Relaxed structures from a DFT study of Li on Y's site in Y2O3 (Ia-3)

They can include metastable forms and reference structures, such as a clean host or a free molecule. Learned potentials proposed many of the starting structures, and made any amorphous part.

A periodic cell (LiO96Y63, charge +2), relaxed in r2SCAN:
160
Lattice="-10.6087 -10.6087 0 -10.6087 0 -10.6087 0 -10.6087 -10.6087" pbc="T T T"
Li -10.742 -10.677 -20.449
O -12.149 -12 -20.07
O -14.874 -14.402 -19.838
O -17.322 -16.951 -19.734
Y -13.614 -15.896 -18.575
Y -12.925 -10.604 -18.542
Y -15.914 -13.252 -18.214
Y -10.618 -7.981 -18.216
O -17.308 -14.854 -17.394
O -14.555 -11.648 -17.386
O -9.239 -9.579 -17.393
O -16.97 -19.724 -17.306
O -14.891 -17.403 -17.302
O -11.648 -12.105 -17.249
O -19.709 -17.287 -16.951
O -14.429 -14.532 -16.95
O -12.098 -9.225 -16.906
Y -10.637 -15.851 -15.964
Y -15.934 -21.204 -15.928
Y -13.284 -18.209 -15.942
Y -15.924 -15.913 -15.913
Y -18.557 -13.608 -15.899
Y -13.274 -12.906 -15.899
Y -10.62 -10.61 -15.886
Y -7.955 -8.3 -15.899
Y -10.596 -5.347 -15.93
O -14.406 -19.851 -14.883
O -17.396 -17.3 -14.853
O -12.117 -14.517 -14.863
O -14.434 -9.215 -14.853
O -9.117 -11.991 -14.848
O -11.678 -17.352 -14.588
O -16.974 -14.427 -14.522
O -14.911 -12.088 -14.516
O -9.555 -9.107 -14.519
O -11.656 -6.784 -14.524
O -14.539 -16.958 -14.434
O -19.853 -14.88 -14.421
O -9.245 -14.892 -14.415
O -12.005 -11.652 -14.387
O -6.663 -9.564 -14.41
Y -15.881 -18.571 -13.595
Y -10.613 -13.257 -13.591
Y -12.954 -15.878 -13.275
Y -3.022 -10.666 -13.311
Y -13.624 -10.604 -13.253
Y -18.221 -15.935 -13.249
Y -8.295 -10.605 -13.25
Y -12.925 -5.314 -13.242
Y -10.592 -18.364 -13.05
Y -15.958 -13.262 -12.909
Y -5.304 -13.259 -12.904
Y -10.611 -7.957 -12.911
O -11.708 -20.228 -12.179
O -9.205 -16.993 -12.092
O -14.559 -14.847 -12.116
O -6.667 -11.638 -12.09
O -12.007 -9.552 -12.091
O -9.228 -6.354 -12.098
O -11.676 -14.424 -11.977
O -9.566 -12.099 -11.975
O -17.514 -11.675 -12.05
O -14.896 -9.107 -11.976
O -4.086 -9.118 -12.001
O -6.327 -6.824 -11.982
O -11.557 -3.715 -11.981
O -12.091 -17.325 -11.71
O -3.801 -11.98 -11.674
O -17.403 -14.552 -11.623
O -6.791 -14.527 -11.649
O -14.503 -11.978 -11.644
O -9.125 -9.23 -11.641
O -12.113 -6.656 -11.643
Y -10.632 -15.893 -10.592
Y -5.287 -15.89 -10.611
Y -13.288 -13.59 -10.602
Y -7.952 -12.901 -10.603
Y -15.928 -10.573 -10.603
Y -10.615 -10.601 -10.61
Y -5.276 -10.597 -10.602
Y -13.268 -8.286 -10.605
Y -7.953 -7.618 -10.603
Y -10.597 -5.311 -10.593
Y -5.286 -5.329 -10.609
Y -13.232 -2.944 -10.575
Y -7.948 -18.155 -10.523
Y -2.593 -8.296 -10.514
Y -18.442 -12.968 -10.421
O -9.13 -14.527 -9.57
O -12.121 -11.98 -9.563
O -17.467 -9.223 -9.603
O -6.782 -9.227 -9.575
O -14.442 -6.678 -9.563
O -3.77 -6.691 -9.561
O -9.105 -3.944 -9.561
O -9.577 -17.379 -9.22
O -14.88 -14.429 -9.223
O -16.907 -12.098 -9.201
O -6.335 -12.08 -9.224
O -11.674 -9.106 -9.223
O -1.077 -9.1 -9.163
O -9.559 -6.8 -9.226
O -9.2 -1.102 -9.172
O -11.996 -14.862 -9.12
O -9.234 -11.642 -9.11
O -14.568 -9.563 -9.116
O -3.935 -9.553 -9.104
O -6.67 -6.342 -9.113
O -11.986 -4.275 -9.129
Y -10.612 -13.247 -8.304
Y -5.3 -7.95 -8.297
Y -15.923 -7.948 -8.295
Y -10.629 -2.625 -8.313
Y -18.269 -10.603 -7.955
Y -12.925 -10.597 -7.965
Y -7.611 -10.598 -7.965
Y -8.321 -15.886 -7.939
Y -8.293 -5.306 -7.949
Y -2.989 -5.304 -7.945
Y -10.617 -7.942 -7.619
Y -5.288 -2.659 -7.583
O -14.529 -11.646 -6.793
O -9.233 -9.556 -6.788
O -12.004 -6.346 -6.818
O -1.375 -6.348 -6.794
O -6.675 -4.258 -6.792
O -9.576 -14.401 -6.665
O -11.637 -12.077 -6.674
O -6.348 -9.099 -6.686
O -4.26 -6.788 -6.674
O -9.554 -3.793 -6.692
O -6.806 -1.372 -6.355
O -6.831 -11.968 -6.318
O -12.095 -9.228 -6.334
O -9.133 -6.662 -6.348
O -3.797 -3.918 -6.338
Y -7.941 -8.245 -5.356
Y -13.276 -12.896 -5.341
Y -10.619 -10.575 -5.32
Y -5.287 -10.596 -5.322
Y -2.649 -7.611 -5.298
Y -5.298 -5.293 -5.301
Y -7.963 -2.986 -5.301
O -6.785 -6.67 -4.255
O -1.495 -3.921 -4.274
O -9.122 -11.992 -4.088
O -9.537 -9.06 -3.938
O -6.345 -3.8 -3.92
O -4.253 -1.482 -3.928
O -11.983 -11.654 -3.819
O -6.679 -9.537 -3.813
O -3.918 -6.327 -3.791
Y -10.707 -13.353 -3.117
Y -5.285 -7.92 -2.985
Y -8.238 -10.514 -2.776
Y -7.597 -5.283 -2.657
O -3.901 -4.25 -1.481
O -6.367 -6.802 -1.357
O -10.486 -10.331 -1.175
O -9.373 -9.354 -1.067

A periodic cell (LiO96Y63, charge +1, atomic moments summing to 0.9 μB), relaxed in r2SCAN:
160
Lattice="-10.6087 -10.6087 0 -10.6087 0 -10.6087 0 -10.6087 -10.6087" pbc="T T T"
O -12.14 -12.089 -20.071
O -14.872 -14.421 -19.831
O -17.286 -16.939 -19.708
Y -12.888 -10.582 -18.61
Y -13.631 -15.929 -18.549
Y -10.632 -7.964 -18.263
Y -15.916 -13.249 -18.214
O -9.233 -9.645 -17.487
O -17.3 -14.853 -17.386
O -14.531 -11.64 -17.406
O -16.942 -19.721 -17.284
O -14.877 -17.412 -17.284
O -11.623 -12.113 -17.297
O -19.727 -17.312 -16.955
O -14.422 -14.533 -16.951
O -12.09 -9.232 -16.947
Y -13.256 -18.218 -15.891
Y -15.915 -15.91 -15.912
Y -10.616 -15.907 -15.899
Y -18.572 -13.593 -15.887
Y -13.261 -12.903 -15.924
Y -10.622 -10.615 -15.91
Y -5.278 -10.619 -15.857
Y -7.965 -8.289 -15.892
Y -10.609 -5.329 -15.929
O -14.412 -19.842 -14.858
O -17.414 -17.304 -14.881
O -12.103 -14.518 -14.873
O -9.12 -11.978 -14.865
O -14.428 -9.223 -14.86
O -9.567 -9.105 -14.555
O -11.654 -17.384 -14.537
O -16.97 -14.433 -14.528
O -14.873 -12.098 -14.537
O -11.66 -6.796 -14.533
O -14.542 -16.95 -14.411
O -19.861 -14.881 -14.408
O -9.234 -14.858 -14.421
O -11.995 -11.64 -14.423
O -6.688 -9.563 -14.422
Y -15.903 -18.577 -13.599
Y -10.615 -13.253 -13.599
Y -18.226 -15.95 -13.286
Y -12.911 -15.901 -13.257
Y -13.613 -10.601 -13.264
Y -8.303 -10.61 -13.253
Y -12.936 -5.323 -13.26
Y -2.965 -10.589 -13.218
Y -10.614 -18.548 -12.906
Y -15.891 -13.271 -12.948
Y -5.312 -13.252 -12.911
Y -10.619 -7.967 -12.922
O -12.025 -20.064 -12.164
O -9.233 -16.905 -12.082
O -14.535 -14.857 -12.109
O -17.339 -11.699 -12.086
O -6.69 -11.648 -12.098
O -12.002 -9.56 -12.1
O -9.237 -6.348 -12.104
O -11.664 -14.387 -11.98
O -9.572 -12.091 -11.982
O -14.899 -9.123 -11.978
O -4.294 -9.126 -11.98
O -6.358 -6.811 -11.995
O -11.639 -3.801 -11.974
O -20.215 -12.164 -11.784
O -17.382 -14.584 -11.671
O -9.126 -9.222 -11.658
O -12.111 -17.244 -11.638
O -6.801 -14.524 -11.644
O -14.456 -11.977 -11.647
O -3.816 -11.99 -11.638
O -12.106 -6.68 -11.648
Li -10.788 -20.597 -10.738
Y -7.99 -18.206 -10.611
Y -15.874 -15.961 -10.623
Y -10.619 -15.893 -10.603
Y -5.322 -15.903 -10.608
Y -13.27 -13.589 -10.601
Y -18.422 -13.067 -10.626
Y -7.965 -12.91 -10.6
Y -15.925 -10.587 -10.621
Y -10.612 -10.605 -10.605
Y -5.307 -10.604 -10.598
Y -13.267 -8.307 -10.607
Y -2.634 -8.303 -10.621
Y -7.954 -7.617 -10.605
Y -10.611 -5.339 -10.625
Y -13.289 -2.995 -10.619
O -9.844 -1.087 -10.484
O -12.112 -11.971 -9.559
O -6.81 -9.225 -9.556
O -14.426 -6.687 -9.568
O -3.81 -6.675 -9.556
O -9.123 -14.514 -9.543
O -17.401 -9.215 -9.548
O -9.135 -3.856 -9.527
O -9.571 -17.378 -9.222
O -14.917 -14.399 -9.241
O -17.114 -12.094 -9.187
O -6.361 -12.1 -9.216
O -11.663 -9.102 -9.223
O -1.089 -9.066 -9.226
O -9.563 -6.778 -9.228
O -12.009 -14.845 -9.106
O -9.242 -11.637 -9.11
O -14.553 -9.58 -9.121
O -3.941 -9.566 -9.111
O -6.684 -6.332 -9.123
O -11.997 -4.322 -9.109
Y -10.616 -13.25 -8.29
Y -5.3 -7.959 -8.3
Y -15.898 -7.922 -8.316
Y -10.741 -2.765 -8.308
Y -8.304 -15.902 -7.951
Y -7.619 -10.604 -7.951
Y -3.003 -5.301 -7.954
Y -12.918 -10.601 -7.946
Y -18.094 -10.491 -7.859
Y -8.298 -5.309 -7.936
Y -10.616 -7.951 -7.603
Y -5.308 -2.659 -7.589
O -14.547 -11.645 -6.796
O -9.237 -9.567 -6.787
O -11.994 -6.343 -6.791
O -1.386 -6.345 -6.805
O -6.693 -4.247 -6.789
O -9.572 -14.408 -6.659
O -11.651 -12.087 -6.668
O -6.35 -9.107 -6.676
O -4.268 -6.793 -6.677
O -9.58 -3.805 -6.69
O -6.817 -11.975 -6.321
O -12.096 -9.228 -6.329
O -9.115 -6.674 -6.349
O -3.825 -3.916 -6.347
O -6.793 -1.358 -6.327
Y -13.273 -12.906 -5.311
Y -10.611 -10.595 -5.278
Y -5.297 -10.597 -5.317
Y -7.958 -8.286 -5.31
Y -2.654 -7.618 -5.311
Y -5.312 -5.303 -5.296
Y -7.969 -2.991 -5.287
O -6.801 -6.675 -4.256
O -1.493 -3.924 -4.253
O -9.131 -11.998 -4.11
O -9.56 -9.096 -3.94
O -6.353 -3.8 -3.924
O -4.258 -1.499 -3.919
O -11.996 -11.672 -3.81
O -6.688 -9.557 -3.791
O -3.928 -6.342 -3.811
Y -10.686 -13.309 -3.038
Y -5.31 -7.936 -2.992
Y -8.289 -10.504 -2.629
Y -7.62 -5.292 -2.641
O -3.931 -4.266 -1.497
O -6.352 -6.79 -1.373
O -9.089 -9.171 -1.09

A periodic cell (LiO96Y63, charge -2), relaxed in r2SCAN:
160
Lattice="-10.6087 -10.6087 0 -10.6087 0 -10.6087 0 -10.6087 -10.6087" pbc="T T T"
Li -21.202 -21.18 -21.173
O -12.183 -12.048 -20.096
O -14.874 -14.423 -19.839
O -17.278 -16.947 -19.712
Y -13.599 -15.909 -18.571
Y -12.875 -10.603 -18.618
Y -15.896 -13.252 -18.22
Y -10.618 -7.978 -18.243
O -17.282 -14.865 -17.4
O -14.528 -11.644 -17.4
O -9.219 -9.554 -17.391
O -16.947 -19.711 -17.279
O -14.864 -17.4 -17.282
O -11.63 -12.097 -17.267
O -14.409 -14.53 -16.953
O -19.712 -17.279 -16.948
O -12.085 -9.227 -16.918
Y -13.252 -18.219 -15.896
Y -15.904 -15.904 -15.904
Y -18.57 -13.6 -15.91
Y -13.251 -12.9 -15.922
Y -10.603 -10.603 -15.922
Y -7.955 -8.295 -15.916
O -14.424 -19.838 -14.874
O -17.4 -17.282 -14.865
O -12.1 -14.529 -14.868
O -9.108 -11.988 -14.864
O -14.424 -9.23 -14.866
O -11.644 -17.4 -14.528
O -16.953 -14.409 -14.53
O -14.867 -12.101 -14.529
O -9.558 -9.111 -14.525
O -11.653 -6.802 -14.535
O -14.53 -16.953 -14.409
O -19.838 -14.875 -14.425
O -9.229 -14.866 -14.424
O -11.982 -11.646 -14.409
O -6.684 -9.565 -14.417
Y -15.909 -18.57 -13.6
Y -10.609 -13.261 -13.608
Y -18.219 -15.895 -13.252
Y -12.899 -15.922 -13.251
Y -13.608 -10.609 -13.261
Y -8.299 -10.608 -13.262
Y -12.922 -5.302 -13.263
Y -2.975 -10.599 -13.241
Y -10.602 -18.62 -12.874
Y -15.921 -13.251 -12.899
Y -5.302 -13.262 -12.922
Y -10.608 -7.954 -12.918
O -12.049 -20.096 -12.181
O -9.227 -16.919 -12.085
O -14.529 -14.868 -12.101
O -20.089 -12.191 -12.055
O -6.692 -11.659 -12.105
O -17.265 -11.629 -12.097
O -11.985 -9.568 -12.101
O -9.229 -6.353 -12.109
O -11.646 -14.409 -11.982
O -9.568 -12.101 -11.986
O -14.863 -9.108 -11.988
O -4.302 -9.132 -11.989
O -6.351 -6.793 -11.988
O -11.664 -3.826 -11.999
O -6.802 -14.534 -11.653
O -3.827 -11.998 -11.664
O -12.105 -6.691 -11.659
O -12.097 -17.267 -11.63
O -17.399 -14.528 -11.644
O -14.408 -11.982 -11.646
O -9.116 -9.231 -11.649
Y -7.977 -18.244 -10.619
Y -10.603 -15.922 -10.603
Y -13.261 -13.609 -10.609
Y -18.618 -12.874 -10.603
Y -7.955 -12.918 -10.608
Y -15.921 -10.603 -10.603
Y -10.608 -10.608 -10.609
Y -5.295 -10.614 -10.614
Y -13.262 -8.299 -10.609
Y -2.597 -8.345 -10.616
Y -7.956 -7.609 -10.609
Y -10.614 -5.293 -10.615
Y -5.304 -5.305 -10.609
Y -13.241 -2.975 -10.599
O -9.112 -14.525 -9.558
O -12.101 -11.985 -9.569
O -17.39 -9.219 -9.554
O -6.808 -9.235 -9.57
O -14.416 -6.683 -9.565
O -3.815 -6.69 -9.573
O -9.12 -3.947 -9.585
O -9.554 -17.392 -9.22
O -14.866 -14.424 -9.23
O -16.918 -12.085 -9.227
O -6.353 -12.109 -9.229
O -11.648 -9.116 -9.232
O -1.106 -9.05 -9.179
O -9.571 -6.807 -9.235
O -11.988 -14.864 -9.108
O -9.232 -11.649 -9.116
O -14.525 -9.558 -9.111
O -3.948 -9.585 -9.119
O -6.688 -6.349 -9.117
O -11.989 -4.301 -9.133
O -9.179 -1.106 -9.049
Y -10.608 -13.262 -8.299
Y -15.915 -7.955 -8.296
Y -5.295 -7.966 -8.317
Y -10.616 -2.595 -8.345
Y -8.295 -15.916 -7.956
Y -18.243 -10.618 -7.978
Y -12.918 -10.608 -7.955
Y -7.609 -10.608 -7.956
Y -8.318 -5.295 -7.966
Y -2.998 -5.321 -7.966
Y -10.608 -7.955 -7.609
Y -5.309 -2.647 -7.618
O -14.534 -11.653 -6.801
O -9.235 -9.57 -6.808
O -11.988 -6.351 -6.793
O -1.379 -6.346 -6.797
O -6.688 -4.264 -6.808
O -9.565 -14.417 -6.684
O -11.659 -12.105 -6.692
O -6.35 -9.117 -6.688
O -4.264 -6.808 -6.688
O -9.573 -3.815 -6.69
O -6.793 -11.989 -6.352
O -12.109 -9.228 -6.354
O -3.818 -3.935 -6.354
O -9.117 -6.688 -6.349
O -6.796 -1.379 -6.345
Y -13.263 -12.922 -5.302
Y -10.614 -10.614 -5.295
Y -5.305 -10.609 -5.304
Y -7.966 -8.318 -5.294
Y -2.648 -7.618 -5.309
Y -10.609 -5.304 -5.305
Y -5.313 -5.313 -5.313
Y 0 -5.305 -5.306
Y -7.965 -2.998 -5.321
Y -5.305 0 -5.305
O -9.132 -11.989 -4.304
O -6.808 -6.688 -4.264
O -1.507 -3.941 -4.273
O -9.585 -9.12 -3.947
O -6.353 -3.818 -3.935
O -4.272 -1.506 -3.941
O -11.999 -11.664 -3.827
O -6.69 -9.574 -3.816
O -3.936 -6.354 -3.818
Y -10.599 -13.243 -2.978
Y -5.322 -7.966 -2.998
Y -8.345 -10.618 -2.596
Y -7.618 -5.309 -2.647
O -3.941 -4.272 -1.507
O -6.345 -6.796 -1.379
O -9.047 -9.178 -1.108
Y -5.305 -5.305 0

A periodic cell (LiO48Y31, charge +1, atomic moments summing to 0.9 μB), relaxed in r2SCAN:
80
Lattice="0 0 -10.6087 0 10.6087 0 10.6087 0 0" pbc="T T T"
Li 10.148 0.286 -10.572
Y 7.949 7.641 -10.607
Y 2.857 8.184 -10.54
O 3.803 1.369 -9.576
O 6.803 3.909 -9.584
O 1.487 6.745 -9.568
O 9.027 9.173 -9.48
O 1.348 9.674 -9.39
O 9.479 1.551 -9.218
O 1.06 3.833 -9.239
O 6.33 6.784 -9.245
O 4.268 9.103 -9.198
O 6.648 1.014 -9.142
O 3.94 4.277 -9.129
O 9.231 6.317 -9.122
Y 5.325 2.657 -8.331
Y 10.51 7.932 -8.345
Y 8.322 0.009 -8.001
Y 2.312 5.312 -7.965
Y 7.611 5.274 -7.973
Y 3.06 0.052 -7.937
Y 10.597 2.616 -7.668
Y 5.329 7.929 -7.596
O 1.391 0.972 -6.839
O 9.236 4.24 -6.824
O 3.917 6.353 -6.787
O 6.69 9.556 -6.808
O 4.265 1.474 -6.723
O 6.349 3.79 -6.695
O 1.03 6.815 -6.7
O 9.612 9.104 -6.671
O 1.508 3.911 -6.382
O 6.809 6.665 -6.355
O 9.157 1.359 -6.319
O 3.789 9.239 -6.338
Y 0.012 5.257 -5.351
Y 2.658 2.318 -5.348
Y 7.978 2.977 -5.319
Y 5.312 5.284 -5.322
Y 2.65 7.609 -5.293
Y 7.952 8.308 -5.344
Y 0.002 10.604 -5.294
Y 5.347 10.603 -5.325
O 6.808 1.369 -4.279
O 3.821 3.904 -4.288
O 9.125 6.669 -4.291
O 1.076 1.498 -3.967
O 6.34 9.098 -3.958
O 1.489 9.193 -4.045
O 9.579 3.803 -3.937
O 4.248 6.768 -3.939
O 3.951 1.044 -3.846
O 6.7 4.259 -3.822
O 1.366 6.316 -3.834
O 9.224 9.531 -3.822
Y 10.508 7.855 -3.11
Y 5.331 2.654 -3.016
Y 2.415 0.1 -2.695
Y 2.998 5.258 -2.677
Y 8.306 5.278 -2.664
Y 7.626 10.607 -2.649
Y 5.326 7.923 -2.355
Y 10.589 2.608 -2.31
O 9.183 1.098 -1.562
O 1.38 4.251 -1.496
O 6.711 6.34 -1.523
O 3.843 9.479 -1.494
O 6.307 1.467 -1.401
O 4.267 3.79 -1.4
O 9.639 6.863 -1.377
O 1.589 1.409 -1.154
O 3.842 6.633 -1.064
O 6.757 9.216 -1.069
O 9.116 3.957 -1.048
O 1.032 9.648 -0.155
Y 5.315 0.011 -0.024
Y 7.968 2.29 -0.025
Y 2.657 2.996 0.001
Y 0.005 5.281 -0.012
Y 5.349 5.262 -0.031

A periodic cell (LiO96Y63, charge +1, atomic moments summing to 0.9 μB), relaxed in r2SCAN:
160
Lattice="-10.6087 -10.6087 0 -10.6087 0 -10.6087 0 -10.6087 -10.6087" pbc="T T T"
O -12.186 -12.025 -20.094
O -14.877 -14.416 -19.83
O -17.283 -16.945 -19.711
Y -13.615 -15.914 -18.557
Y -12.921 -10.592 -18.597
Y -10.631 -7.992 -18.268
Y -15.92 -13.256 -18.212
O -17.306 -14.857 -17.381
O -14.548 -11.651 -17.397
O -9.224 -9.624 -17.449
O -16.958 -19.731 -17.308
O -14.873 -17.411 -17.288
O -11.637 -12.108 -17.285
O -19.725 -17.31 -16.962
O -14.425 -14.537 -16.95
O -12.089 -9.233 -16.93
Y -13.261 -18.222 -15.895
Y -15.914 -15.92 -15.914
Y -10.62 -15.906 -15.91
Y -18.566 -13.606 -15.883
Y -13.26 -12.913 -15.92
Y -10.619 -10.614 -15.911
Y -5.302 -10.616 -15.89
Y -7.969 -8.306 -15.91
Y -10.603 -5.353 -15.943
O -14.425 -19.847 -14.871
O -17.417 -17.304 -14.88
O -12.106 -14.533 -14.871
O -9.118 -11.987 -14.862
O -14.422 -9.22 -14.862
O -11.647 -17.413 -14.528
O -16.969 -14.438 -14.527
O -14.877 -12.096 -14.537
O -9.57 -9.105 -14.543
O -11.662 -6.794 -14.532
O -14.54 -16.959 -14.413
O -19.864 -14.895 -14.419
O -9.238 -14.871 -14.422
O -11.994 -11.651 -14.416
O -6.693 -9.572 -14.432
Y -15.916 -18.58 -13.607
Y -10.616 -13.261 -13.6
Y -18.226 -15.945 -13.271
Y -12.909 -15.916 -13.258
Y -13.605 -10.603 -13.268
Y -8.308 -10.611 -13.256
Y -12.938 -5.323 -13.254
Y -2.996 -10.602 -13.229
Y -10.647 -18.604 -12.885
Y -15.892 -13.279 -12.943
Y -5.318 -13.26 -12.918
Y -10.614 -7.958 -12.921
O -12.039 -20.133 -12.132
O -9.233 -16.976 -12.087
O -14.532 -14.866 -12.111
O -17.355 -11.71 -12.086
O -6.702 -11.659 -12.101
O -11.997 -9.553 -12.098
O -9.241 -6.343 -12.099
O -11.655 -14.412 -11.98
O -9.58 -12.096 -11.982
O -14.876 -9.11 -11.981
O -4.307 -9.132 -11.989
O -6.361 -6.811 -11.995
O -11.594 -3.743 -11.981
O -17.385 -14.568 -11.66
O -14.443 -11.982 -11.657
O -3.842 -11.991 -11.653
O -9.129 -9.224 -11.655
O -12.112 -17.273 -11.642
O -6.806 -14.537 -11.648
O -12.108 -6.659 -11.649
O -20.17 -11.529 -10.758
Y -7.956 -18.205 -10.588
Y -10.618 -15.918 -10.602
Y -5.305 -15.898 -10.607
Y -13.266 -13.604 -10.604
Y -7.97 -12.917 -10.604
Y -15.887 -10.584 -10.617
Y -10.612 -10.608 -10.607
Y -5.325 -10.608 -10.601
Y -13.252 -8.293 -10.603
Y -2.659 -8.309 -10.614
Y -7.964 -7.611 -10.603
Y -10.607 -5.307 -10.612
Y -5.277 -5.346 -10.62
Y -13.277 -2.956 -10.596
Y -18.362 -13.011 -10.535
Li -0.506 -10.335 -10.547
O -9.124 -14.531 -9.55
O -12.114 -11.981 -9.557
O -17.388 -9.227 -9.566
O -6.829 -9.228 -9.555
O -14.418 -6.68 -9.564
O -3.823 -6.684 -9.559
O -9.126 -3.857 -9.568
O -9.258 -0.943 -9.378
O -9.557 -17.395 -9.224
O -14.896 -14.42 -9.235
O -16.943 -12.093 -9.2
O -6.371 -12.106 -9.212
O -11.655 -9.106 -9.22
O -1.145 -9.057 -9.203
O -9.577 -6.771 -9.228
O -11.999 -14.863 -9.111
O -9.246 -11.646 -9.11
O -14.533 -9.568 -9.121
O -3.975 -9.57 -9.111
O -6.695 -6.33 -9.124
O -11.99 -4.281 -9.115
Y -10.614 -13.26 -8.294
Y -5.318 -7.956 -8.301
Y -15.896 -7.934 -8.306
Y -10.717 -2.662 -8.338
Y -8.314 -5.29 -7.952
Y -3 -5.317 -7.961
Y -8.305 -15.909 -7.949
Y -12.908 -10.602 -7.949
Y -7.628 -10.608 -7.949
Y -18.152 -10.536 -7.925
Y -10.613 -7.949 -7.605
Y -5.288 -2.667 -7.586
O -14.533 -11.647 -6.797
O -9.241 -9.568 -6.777
O -11.995 -6.351 -6.793
O -1.379 -6.359 -6.81
O -6.691 -4.255 -6.797
O -9.57 -14.411 -6.658
O -11.637 -12.088 -6.663
O -6.357 -9.109 -6.677
O -4.269 -6.799 -6.678
O -9.588 -3.792 -6.703
O -9.114 -6.669 -6.355
O -6.807 -1.369 -6.362
O -6.831 -11.974 -6.306
O -12.088 -9.234 -6.321
O -3.81 -3.926 -6.345
Y -13.285 -12.898 -5.322
Y -10.614 -10.59 -5.274
Y -5.286 -10.596 -5.324
Y -7.956 -8.272 -5.321
Y -2.649 -7.619 -5.315
Y -5.311 -5.303 -5.303
Y -7.974 -2.992 -5.303
O -6.792 -6.678 -4.255
O -1.502 -3.936 -4.276
O -9.129 -12.012 -4.026
O -9.543 -9.104 -3.931
O -6.362 -3.812 -3.929
O -4.275 -1.504 -3.936
O -12.001 -11.679 -3.814
O -6.663 -9.54 -3.805
O -3.921 -6.335 -3.809
Y -10.722 -13.358 -3.103
Y -5.289 -7.925 -2.99
Y -8.207 -10.493 -2.675
Y -7.625 -5.307 -2.646
O -3.92 -4.261 -1.496
O -6.342 -6.791 -1.369
O -9.031 -9.206 -1.111

A periodic cell (LiO48Y31, charge -2), relaxed in r2SCAN:
80
Lattice="0 0 -10.6087 0 10.6087 0 10.6087 0 0" pbc="T T T"
Y 7.97 7.621 -10.601
Y 2.595 8.345 -10.604
O 3.811 1.377 -9.571
O 6.789 3.916 -9.587
O 1.488 6.662 -9.595
O 8.988 9.145 -9.459
O 1.054 3.811 -9.232
O 6.342 6.779 -9.234
O 4.303 9.119 -9.237
O 6.659 1.025 -9.127
O 9.454 1.623 -9.148
O 3.928 4.263 -9.116
O 9.226 6.296 -9.136
O 1.457 9.463 -9.017
Y 10.592 8.011 -8.35
Y 5.309 2.641 -8.324
Y 8.344 0.019 -8.014
Y 2.297 5.313 -7.976
Y 7.614 5.284 -7.98
Y 2.984 10.592 -7.978
Y 10.6 2.64 -7.627
Y 5.327 7.971 -7.621
O 1.393 1.052 -6.8
O 9.231 4.271 -6.789
O 3.935 6.349 -6.814
O 6.696 9.578 -6.799
O 4.277 1.503 -6.681
O 6.351 3.803 -6.688
O 1.037 6.797 -6.699
O 9.589 9.121 -6.666
O 6.811 6.679 -6.356
O 9.138 1.386 -6.302
O 1.512 3.942 -6.343
O 3.83 9.227 -6.348
Y 0.008 0.002 -5.312
Y 5.316 0.001 -5.312
Y 2.653 2.302 -5.311
Y 7.976 2.997 -5.298
Y 0.005 5.311 -5.311
Y 5.309 5.306 -5.316
Y 2.644 7.613 -5.329
Y 7.972 8.317 -5.317
O 6.799 1.382 -4.267
O 3.815 3.932 -4.269
O 9.114 6.682 -4.272
O 1.496 9.226 -4.294
O 1.043 1.498 -3.949
O 9.577 3.819 -3.926
O 4.264 6.801 -3.941
O 6.347 9.105 -3.938
O 3.929 1.04 -3.821
O 6.684 4.264 -3.817
O 1.386 6.351 -3.821
O 9.234 9.56 -3.817
Y 5.301 2.641 -3.004
Y 0.016 7.98 -2.98
Y 8.315 5.304 -2.653
Y 7.637 0.009 -2.639
Y 2.998 5.314 -2.648
Y 2.284 10.606 -2.622
Y 0.006 2.606 -2.286
Y 5.3 7.962 -2.305
O 9.2 1.095 -1.563
O 1.385 4.283 -1.498
O 6.67 6.333 -1.514
O 3.938 9.575 -1.502
O 6.322 1.48 -1.395
O 4.26 3.81 -1.389
O 9.565 6.796 -1.39
O 1.087 9.086 -1.424
O 1.546 1.413 -1.114
O 6.795 9.22 -1.061
O 9.117 3.939 -1.046
O 3.808 6.69 -1.044
Li 0.113 0.048 -0.301
Y 8.008 2.27 -0.014
Y 2.63 2.97 -0.018
Y -0.001 5.298 -0.007
Y 5.299 5.3 -0.007
Y 5.309 10.604 -0.009
